Relaxed structures: TiO2

Films of TiO2 with (110) faces were cut to different thicknesses. Each has the bulk's composition, and bare surfaces. The in-plane lattice was held at the bulk's, and all atoms relaxed.

The (110) surface of TiO2 (P42/mnm), 6.6 Å film, relaxed in PBE (Quantum ESPRESSO):
12
Lattice="2.9652 0 0 0 6.5705 0 0 0 18.8497" pbc="T T F"
O 0 0 6.419
Ti 1.483 0 7.478
O 1.483 2.037 7.669
O 1.483 4.534 7.669
Ti 0 3.285 8.057
O 0 0 9.011
O 0 3.285 9.839
Ti 0 0 10.792
O 1.483 1.248 11.181
O 1.483 5.322 11.181
Ti 1.483 3.285 11.371
O 0 3.285 12.43

The (110) surface of TiO2 (P42/mnm), 9.9 Å film, relaxed in PBE (Quantum ESPRESSO):
18
Lattice="2.9652 0 0 0 6.5705 0 0 0 22.136" pbc="T T F"
O 0 0 6.568
O 1.483 2.068 7.613
O 1.483 4.502 7.613
Ti 1.483 0 7.653
Ti 0 3.285 7.918
O 0 0 9.121
O 0 3.285 9.771
Ti 0 0 11.068
O 1.483 1.345 11.068
Ti 1.483 3.285 11.068
O 1.483 5.225 11.068
O 0 3.285 12.365
O 0 0 13.015
Ti 0 3.285 14.218
Ti 1.483 0 14.483
O 1.483 2.068 14.523
O 1.483 4.502 14.523
O 0 0 15.568

The (110) surface of TiO2 (P42/mnm), 13.1 Å film, relaxed in PBE (Quantum ESPRESSO):
24
Lattice="2.9652 0 0 0 6.5705 0 0 0 25.4223" pbc="T T F"
O 0 0 6.367
Ti 1.483 0 7.432
O 1.483 2.047 7.564
O 1.483 4.524 7.564
Ti 0 3.285 7.931
O 0 0 8.947
O 0 3.285 9.73
Ti 0 0 10.762
O 1.483 1.287 11.001
O 1.483 5.283 11.001
Ti 1.483 3.285 11.188
O 0 3.285 12.32
O 0 0 13.102
Ti 1.483 0 14.235
O 1.483 1.998 14.421
O 1.483 4.573 14.421
Ti 0 3.285 14.66
O 0 0 15.693
O 0 3.285 16.475
Ti 0 0 17.491
O 1.483 1.238 17.858
O 1.483 5.332 17.858
Ti 1.483 3.285 17.99
O 0 3.285 19.056
